Relaxed structures: Ba3Sc2ZrO9

In Ba3Sc2ZrO9, one Sc atom in 4 was replaced by Ti, Y or Lu. All runs used one cell of 30 atoms, in which the atoms and the lattice relaxed.

Ti substituting for Sc in Ba3Sc2ZrO9 (P-3m1), 1 in 4, spin-polarized, relaxed in r2SCAN:
30
Lattice="5.8743 0 0 -2.9372 5.0873 0 0 0 14.4467" pbc="T T T"
Ba 0 0 0.006
O 2.937 0.002 0.017
O 1.47 2.543 0.017
O 4.404 2.543 0.017
Sc 2.937 1.696 1.26
Ba 0 3.392 2.421
O 1.461 0.843 2.471
O 4.414 0.843 2.471
O 2.937 3.401 2.471
Zr 0 0 3.649
Ba 2.937 1.696 4.854
O 0 1.752 4.883
O -1.42 4.211 4.883
O 1.42 4.211 4.883
Ti 0 3.392 6.061
O -1.405 2.58 7.141
O 1.405 2.58 7.141
O 0 5.014 7.141
Ba 0 0 7.223
Sc 2.937 1.696 8.392
O 1.469 0.848 9.57
O 4.405 0.848 9.57
Ba 0 3.392 9.586
O 2.937 3.391 9.57
Zr 0 0 10.806
O 0 1.691 12.015
Ba 2.937 1.696 12.046
O -1.473 4.242 12.015
O 1.473 4.242 12.015
Sc 0 3.392 13.214

Ti substituting for Sc in Ba3Sc2ZrO9 (P-3m1), 1 in 4, spin-polarized, relaxed in PBEsol:
30
Lattice="5.835 0 0 -2.9175 5.0532 0 0 0 14.3441" pbc="T T T"
Ba 0 0 0.008
O 2.917 0.001 0.017
O 1.46 2.526 0.017
O 4.375 2.526 0.017
Sc 2.917 1.684 1.232
Ba 0 3.369 2.391
O 1.453 0.839 2.45
O 4.382 0.839 2.45
O 2.917 3.375 2.45
Zr 0 0 3.632
O 0 1.739 4.846
Ba 2.917 1.684 4.817
O -1.411 4.184 4.846
O 1.411 4.184 4.846
Ti 0 3.369 6.027
O -1.4 2.561 7.091
O 1.4 2.561 7.091
O 0 4.985 7.091
Ba 0 0 7.173
Sc 2.917 1.684 8.324
O 1.46 0.843 9.499
O 4.375 0.843 9.499
Ba 0 3.369 9.523
O 2.917 3.368 9.499
Zr 0 0 10.728
O 0 1.683 11.931
O -1.46 4.212 11.931
O 1.46 4.212 11.931
Ba 2.917 1.684 11.977
Sc 0 3.369 13.14

Y substituting for Sc in Ba3Sc2ZrO9 (P-3m1), 1 in 4, relaxed in r2SCAN:
30
Lattice="5.9725 0 0 -2.9863 5.1724 0 0 0 14.6856" pbc="T T T"
Sc 2.986 1.724 1.183
Ba 0 3.448 2.346
O 1.494 0.863 2.384
O 4.478 0.863 2.384
O 2.986 3.447 2.384
Zr 0 0 3.591
O 0 1.671 4.802
O -1.539 4.337 4.802
O 1.539 4.337 4.802
Ba 2.986 1.724 4.869
Y 0 3.448 6.119
Ba 0 0 7.404
O 2.986 0.057 7.434
O 1.542 2.558 7.434
O 4.43 2.558 7.434
Sc 2.986 1.724 8.648
Ba 0 3.448 9.821
O 1.481 0.855 9.858
O 4.491 0.855 9.858
O 2.986 3.462 9.858
Zr 0 0 11.051
O 0 1.719 12.257
Ba 2.986 1.724 12.296
O -1.498 4.313 12.257
O 1.498 4.313 12.257
Sc 0 3.448 13.466
Ba 0 0 14.665
O -1.492 2.587 14.665
O 1.492 2.587 14.665
O 0 5.171 14.665

Y substituting for Sc in Ba3Sc2ZrO9 (P-3m1), 1 in 4, relaxed in PBEsol:
30
Lattice="5.9299 0 0 -2.965 5.1355 0 0 0 14.5828" pbc="T T T"
Sc 2.965 1.712 1.172
Ba 0 3.424 2.325
O 1.485 0.857 2.364
O 4.445 0.857 2.364
O 2.965 3.421 2.364
Zr 0 0 3.563
O 0 1.663 4.769
Ba 2.965 1.712 4.833
O -1.525 4.304 4.769
O 1.525 4.304 4.769
Y 0 3.424 6.079
Ba 0 0 7.358
O 2.965 0.055 7.382
O 1.53 2.54 7.382
O 4.4 2.54 7.382
Sc 2.965 1.712 8.589
O 1.472 0.85 9.787
O 4.458 0.85 9.787
Ba 0 3.424 9.753
O 2.965 3.435 9.787
Zr 0 0 10.976
O 0 1.709 12.173
Ba 2.965 1.712 12.213
O -1.485 4.281 12.173
O 1.485 4.281 12.173
Sc 0 3.424 13.373
Ba 0 0 14.562
O -1.481 2.569 14.562
O 1.481 2.569 14.562
O 0 5.134 14.562

Lu substituting for Sc in Ba3Sc2ZrO9 (P-3m1), 1 in 4, relaxed in r2SCAN:
30
Lattice="5.9465 0 0 -2.9733 5.1498 0 0 0 14.6088" pbc="T T T"
Sc 2.973 1.717 1.191
O 1.484 0.857 2.406
O 4.462 0.857 2.406
Ba 0 3.433 2.355
O 2.973 3.436 2.406
Zr 0 0 3.596
O 0 1.684 4.823
O -1.515 4.308 4.823
O 1.515 4.308 4.823
Ba 2.973 1.717 4.876
Lu 0 3.433 6.091
Ba 0 0 7.334
O 2.973 0.036 7.342
O 1.517 2.557 7.342
O 4.429 2.557 7.342
Sc 2.973 1.717 8.58
O 1.479 0.854 9.773
O 4.468 0.854 9.773
Ba 0 3.433 9.754
O 2.973 3.442 9.773
Zr 0 0 10.978
O 0 1.712 12.181
Ba 2.973 1.717 12.227
O -1.491 4.294 12.181
O 1.491 4.294 12.181
Sc 0 3.433 13.397
Ba 0 0 14.594
O -1.486 2.575 14.6
O 1.486 2.575 14.6
O 0 5.149 14.6

Lu substituting for Sc in Ba3Sc2ZrO9 (P-3m1), 1 in 4, relaxed in PBEsol:
30
Lattice="5.9061 0 0 -2.953 5.1148 0 0 0 14.5059" pbc="T T T"
Sc 2.953 1.705 1.178
Ba 0 3.41 2.332
O 1.476 0.852 2.387
O 4.43 0.852 2.387
O 2.953 3.411 2.387
Zr 0 0 3.567
O 0 1.674 4.791
Ba 2.953 1.705 4.842
O -1.504 4.278 4.791
O 1.504 4.278 4.791
Lu 0 3.41 6.052
Ba 0 0 7.286
O 2.953 0.036 7.29
O 1.508 2.539 7.29
O 4.398 2.539 7.29
Sc 2.953 1.705 8.519
O 1.47 0.849 9.701
O 4.436 0.849 9.701
Ba 0 3.41 9.687
O 2.953 3.418 9.701
Zr 0 0 10.903
O 0 1.702 12.097
Ba 2.953 1.705 12.144
O -1.479 4.264 12.097
O 1.479 4.264 12.097
Sc 0 3.41 13.305
Ba 0 0 14.49
O -1.476 2.558 14.497
O 1.476 2.558 14.497
O 0 5.114 14.497
